Relaxed structures: Al5P4As

Films of Al5P4As with (11-20) faces were cut to different thicknesses. Each has the bulk's composition, and bare surfaces. Indices refer to the conventional cell of the ordered crystal (R3m). On the cubic axes of the simpler crystal in which P and As aren't told apart, (11-20) is of the type {110}. The in-plane lattice was held at the bulk's, and all atoms relaxed.

Al5P4As (R3m), relaxed in LDA (VASP):
{"group": "R3m", "cell": {"a": 3.877, "c": 47.476}, "sites": [["Al", "3a", 0, 0, 0.2008], ["Al", "3a", 0, 0, 0.3984], ["Al", "3a", 0, 0, 0.6], ["Al", "3a", 0, 0, 0.8016], ["Al", "3a", 0, 0, 0.9992], ["As", "3a", 0, 0, 0.4498], ["P", "3a", 0, 0, 0.0489], ["P", "3a", 0, 0, 0.2504], ["P", "3a", 0, 0, 0.6497], ["P", "3a", 0, 0, 0.8512]]}

The (11-20) surface of Al5P4As (R3m), 3.9 Å film, relaxed in LDA (VASP):
20
Lattice="15.9828 0 0 -0.9404 6.6489 0 0 0 14.9385" pbc="T T F"
As 4.541 6.497 6.174
P 14.885 1.141 6.347
P 8.308 2.543 6.342
P 1.715 3.778 6.339
P 11.123 5.169 6.349
Al 12.852 0.5 7.247
Al 6.286 1.861 7.241
Al -0.314 3.125 7.24
Al 2.49 5.772 7.227
Al 9.095 4.52 7.253
Al 9.565 1.196 7.686
Al 2.961 2.448 7.711
Al 12.382 3.824 7.691
Al 5.816 5.186 7.697
Al -0.784 6.449 7.698
P 2.185 0.454 8.6
P 11.593 1.845 8.59
P 14.414 4.465 8.591
P 7.838 5.867 8.597
As 5.011 3.173 8.764

The (11-20) surface of Al5P4As (R3m), 5.8 Å film, relaxed in LDA (VASP):
30
Lattice="15.9828 0 0 -0.9404 6.6489 0 0 0 16.877" pbc="T T F"
As 4.725 6.273 6.196
P 15.037 0.989 6.341
P 8.516 2.345 6.336
P 1.831 3.644 6.335
P 11.289 4.998 6.34
Al 6.309 1.854 6.823
Al 12.841 0.513 6.885
Al -0.361 3.161 6.882
Al 9.094 4.518 6.883
Al 2.449 5.813 6.866
Al 15.813 0.154 8.439
P 2.197 0.456 8.439
Al 9.275 1.511 8.439
P 11.637 1.811 8.439
Al 2.582 2.814 8.439
As 5.025 3.136 8.439
Al 12.06 4.161 8.439
P 14.422 4.459 8.439
Al 5.514 5.535 8.439
P 7.883 5.815 8.439
Al 12.841 0.513 9.993
Al -0.361 3.161 9.995
Al 9.094 4.518 9.994
Al 2.449 5.813 10.011
Al 6.309 1.854 10.054
P 15.037 0.989 10.536
P 8.516 2.345 10.541
P 1.831 3.644 10.542
P 11.289 4.998 10.537
As 4.725 6.273 10.681

The (11-20) surface of Al5P4As (R3m), 7.8 Å film, relaxed in LDA (VASP):
40
Lattice="15.9828 0 0 -0.9404 6.6489 0 0 0 18.8155" pbc="T T F"
As 4.715 6.28 6.132
P 15.025 0.995 6.335
P 8.517 2.345 6.328
P 1.834 3.641 6.333
P 11.302 4.995 6.337
Al 6.345 1.8 6.913
Al 12.874 0.47 7.007
Al -0.316 3.117 7.002
Al 9.149 4.471 6.998
Al 2.503 5.766 6.974
Al 15.871 0.089 8.325
Al 9.321 1.447 8.338
Al 2.657 2.741 8.332
Al 12.129 4.094 8.336
Al 5.59 5.457 8.264
P 2.231 0.41 8.485
P 11.663 1.771 8.502
As 5.076 3.09 8.49
P 14.47 4.416 8.507
P 7.927 5.77 8.486
P 14.94 1.092 10.309
P 8.397 2.446 10.33
P 1.761 3.734 10.33
P 11.193 5.096 10.313
As 4.606 6.414 10.326
Al 12.6 0.769 10.479
Al 15.401 3.414 10.491
Al 8.851 4.771 10.478
Al 2.187 6.066 10.484
Al 6.06 2.133 10.552
Al 9.62 1.147 11.818
Al 2.973 2.442 11.842
Al 12.404 3.795 11.808
Al -0.786 6.441 11.814
Al 5.874 5.124 11.903
P 2.305 0.316 12.482
P 11.773 1.67 12.479
P 14.554 4.319 12.48
P 8.047 5.669 12.487
As 5.186 2.955 12.683
